Relaxed structures: AlBNAs

In AlBNAs, every As atom was replaced by P or Sb. Each began in the structure of AlBNAs, and the atoms and the lattice relaxed within its symmetry.

AlBNAs (R3m), relaxed in LDA (VASP):
{"group": "R3m", "cell": {"a": 3.228, "c": 16.166}, "sites": [["Al", "3a", 0, 0, 0.0177], ["As", "3a", 0, 0, 0.8658], ["B", "3a", 0, 0, 0.4818], ["N", "3a", 0, 0, 0.3846]]}

AlBNP (R3m), relaxed in PBEsol (Quantum ESPRESSO):
{"group": "R3m", "cell": {"a": 3.159, "c": 15.892}, "sites": [["Al", "3a", 0, 0, 0.985], ["B", "3a", 0, 0, 0.515], ["N", "3a", 0, 0, 0.6149], ["P", "3a", 0, 0, 0.1351]]}

AlBNP (R3m), relaxed in LDA (VASP):
{"group": "R3m", "cell": {"a": 3.14, "c": 15.814}, "sites": [["Al", "3a", 0, 0, 0.015], ["B", "3a", 0, 0, 0.4849], ["N", "3a", 0, 0, 0.3851], ["P", "3a", 0, 0, 0.8649]]}

AlBNSb (R3m), relaxed in LDA (VASP):
{"group": "R3m", "cell": {"a": 3.377, "c": 17.225}, "sites": [["Al", "3a", 0, 0, 0.0234], ["B", "3a", 0, 0, 0.4746], ["N", "3a", 0, 0, 0.3842], ["Sb", "3a", 0, 0, 0.8678]]}

AlBNSb (R3m), held on the lattice of AlBNAs, relaxed in PBEsol (Quantum ESPRESSO):
{"group": "R3m", "cell": {"a": 3.251, "c": 16.255}, "sites": [["Al", "3a", 0, 0, 0.025], ["B", "3a", 0, 0, 0.4743], ["N", "3a", 0, 0, 0.3803], ["Sb", "3a", 0, 0, 0.8704]]}

AlBNSb (R3m), held on the lattice of AlBNAs, relaxed in LDA (VASP):
{"group": "R3m", "cell": {"a": 3.228, "c": 16.166}, "sites": [["Al", "3a", 0, 0, 0.0254], ["B", "3a", 0, 0, 0.4738], ["N", "3a", 0, 0, 0.3801], ["Sb", "3a", 0, 0, 0.8708]]}
